Magnetic moments of Rb2SrCo2F8 (R-3m)

The starting structure is that of K2SrBe2F8 (R-3m), with Be replaced by Co, and K replaced by Rb.

VASP relaxed the atoms and the lattice in PBE+U, with PBE PAW potentials (F, Co, Rb_sv, Sr_sv), a 520 eV cutoff, Gaussian smearing of 0.05 eV, U = 3.32 eV on Co d and 5×5×5 k-points along the computed cell's own vectors. r2SCAN was run once at that geometry, with no U, from the same starting spins. The spins are collinear and spin–orbit coupling is left out, so no moment has an orbital part. An atom's moment is the part within a sphere round it, so the atoms' moments needn't add up to the cell's. In a test, such moments on V to Ni lay typically 0.2 to 0.4 μB from measured ordered moments. In a test, a search of spin orders like the one below ended with antiparallel spins for three in four known antiferromagnets, and with parallel ones for seven in eight ferromagnets.

Computing times, on virtual CPUs of a shared server
Method | k-points | Work | Runs | Total CPU time
PBE+U (VASP) | 5×5×5 | 1 cell of 13 atoms, relaxed | 5 | 3.5 h
r2SCAN (VASP) | 5×5×5 | 1 cell of 13 atoms, fixed geometry | 1 | 56 min
A total includes any relaxation, mostly from another method's geometry, and further runs for band edges, spin states, other properties or references, whose cells and meshes can differ.

A machine-learned potential finds that the relaxed structure, once disturbed, distorts and gains about 43 meV per atom or more. The PBE+U formation energy is against the pure elements, each relaxed by the same method but with no U on Co. It includes the fitted corrections of Wang et al. (2021) that the Materials Project uses: −0.462 eV for each F and −1.638 eV for each Co. In a test on known compounds, such values lay typically 0.05 eV per atom from measured enthalpies, and over 0.18 in one case of ten. It doesn't show whether the crystal is stable against other compounds.

The crystal is trigonal, R-3m (No. 166, hexagonal axes), with a = 6.195 Å, c = 21.775 Å. These and the sites are of the conventional cell, and the computed one has 13 atoms.

Element | Site | Position | Spin moment in PBE+U (μB) | Spin moment in r2SCAN (μB)
F | 18h | 0.1591, 0.3183, 0.0876 | 0.04 | 0.05
F | 6c | 0, 0, 0.3109 | 0.06 | 0.07
Co | 6c | 0, 0, 0.3975 | 2.74 | 2.70
Rb | 6c | 0, 0, 0.1933 | 0.00 | 0.00
Sr | 3a | 0, 0, 0 | 0.00 | 0.00

Net spin moment of the 13-atom cell: PBE+U gives 6.00 μB, r2SCAN gives 6.00 μB
Formation energy: PBE+U gives −2.914 eV/atom
Volume: PBE+U gives 18.56 Å³ per atom

In PBE+U the state given has parallel spins, and a gap at the computed k-points. Its spins started with sizes of 4 μB on Co. The crystal was first relaxed from a start with parallel spins, and two other patterns of signs were then tried at that geometry. The first state is the one given. The nearest other had antiparallel spins that cancel, and lay within 1 meV per atom of Co of it, above or below. So small a difference leaves the true order open. The relaxation kept the symmetry of the atoms and their starting spins. Any distortions of under 0.02 Å were then averaged out.